Relaxed structures: GeSb2SeTe3

A uniaxial stress strained a sheet of GeSb2SeTe3 in its plane, at right angles to a shortest lattice vector. Positive strain is tensile. The atoms and the rest of the lattice relaxed, so that the only stress is the imposed one.

A sheet of GeSb2SeTe3, +1.2% uniaxial strain in its plane, at right angles to a shortest lattice vector, relaxed in PBEsol (Quantum ESPRESSO):
7
Lattice="3.6167 -2.0563 0 0 4.1126 0 0 0 23.9635" pbc="T T F"
Te 3.574 2.056 6.566
Sb 1.175 2.056 8.317
Te 2.397 0 10.33
Sb 0.008 0 12.366
Te 1.222 2.056 14.139
Ge 2.445 0 16.216
Se 0.029 0 17.357

A sheet of GeSb2SeTe3, +2.4% uniaxial strain in its plane, at right angles to a shortest lattice vector, relaxed in PBEsol (Quantum ESPRESSO):
7
Lattice="3.6596 -2.0497 0 0 4.0994 0 0 0 23.9635" pbc="T T F"
Te 3.575 2.05 6.588
Sb 1.159 2.05 8.332
Te 2.412 0 10.336
Sb 0.016 0 12.364
Te 1.251 2.05 14.129
Ge 2.508 0 16.205
Se 0.057 0 17.337

A sheet of GeSb2SeTe3, +3.6% uniaxial strain in its plane, at right angles to a shortest lattice vector, relaxed in PBEsol (Quantum ESPRESSO):
7
Lattice="3.7024 -2.0438 0 0 4.0876 0 0 0 23.9635" pbc="T T F"
Te 3.578 2.044 6.611
Sb 1.145 2.044 8.346
Te 2.428 0 10.341
Sb 0.027 0 12.362
Te 1.281 2.044 14.118
Ge 2.569 0 16.196
Se 0.079 0 17.318

A sheet of GeSb2SeTe3, +3.6% uniaxial strain in its plane, at right angles to a shortest lattice vector, other dimensions held, relaxed in PBEsol (Quantum ESPRESSO):
7
Lattice="3.7024 -2.0633 0 0 4.1267 0 0 0 23.9635" pbc="T T F"
Te 3.606 2.063 6.636
Sb 1.165 2.063 8.363
Te 2.437 0 10.35
Sb 0.021 0 12.362
Te 1.271 2.063 14.108
Ge 2.548 0 16.18
Se 0.061 0 17.292
